Relaxed structures: BiIn3S6

In BiIn3S6, a fraction x of the Bi atoms was replaced by Sb. Every composition used one cell of 20 atoms with 2 of these sites, and the atoms and the lattice relaxed.

BiIn3S6 (P21/m), relaxed in PBEsol (VASP):
{"group": "P2_1/m", "cell": {"a": 10.649, "b": 3.855, "c": 12.341, "beta": 114.8}, "sites": [["Bi", "2e", 0.3087, 0.75, 0.41], ["In", "2e", 0.1111, 0.25, 0.6351], ["In", "2e", 0.1531, 0.75, 0.0344], ["In", "2e", 0.4885, 0.25, 0.2157], ["S", "2e", 0.0438, 0.25, 0.8935], ["S", "2e", 0.0817, 0.25, 0.4205], ["S", "2e", 0.2615, 0.25, 0.2384], ["S", "2e", 0.2617, 0.75, 0.7511], ["S", "2e", 0.4025, 0.75, 0.0686], ["S", "2e", 0.4429, 0.25, 0.5936]]}

BiSbIn6S12 (Pm), relaxed in PBEsol (VASP):
{"group": "Pm", "cell": {"a": 10.621, "b": 3.849, "c": 12.328, "beta": 114.77}, "sites": [["Bi", "1b", 0.3033, 0.5, 0.4081], ["In", "1a", 0.1054, 0, 0.6419], ["In", "1a", 0.4903, 0, 0.2192], ["In", "1a", 0.8494, 0, 0.9565], ["In", "1b", 0.1559, 0.5, 0.0243], ["In", "1b", 0.5119, 0.5, 0.7879], ["In", "1b", 0.8889, 0.5, 0.3738], ["S", "1a", 0.0473, 0, 0.883], ["S", "1a", 0.0824, 0, 0.4262], ["S", "1a", 0.2613, 0, 0.2383], ["S", "1a", 0.4425, 0, 0.5933], ["S", "1a", 0.6035, 0, 0.9339], ["S", "1a", 0.7403, 0, 0.2533], ["S", "1b", 0.2634, 0.5, 0.7531], ["S", "1b", 0.4078, 0.5, 0.0708], ["S", "1b", 0.5574, 0.5, 0.4119], ["S", "1b", 0.7325, 0.5, 0.754], ["S", "1b", 0.9169, 0.5, 0.586], ["S", "1b", 0.9617, 0.5, 0.0968], ["Sb", "1a", 0.6779, 0, 0.5875]]}

SbIn3S6 (P21/m), relaxed in PBEsol (VASP):
{"group": "P2_1/m", "cell": {"a": 10.579, "b": 3.84, "c": 12.329, "beta": 114.65}, "sites": [["In", "2e", 0.1056, 0.25, 0.6321], ["In", "2e", 0.1523, 0.75, 0.0319], ["In", "2e", 0.491, 0.25, 0.217], ["S", "2e", 0.0408, 0.25, 0.8917], ["S", "2e", 0.0841, 0.25, 0.4198], ["S", "2e", 0.2603, 0.75, 0.7499], ["S", "2e", 0.2669, 0.25, 0.2461], ["S", "2e", 0.4025, 0.75, 0.0693], ["S", "2e", 0.4419, 0.25, 0.5884], ["Sb", "2e", 0.3168, 0.75, 0.4096]]}
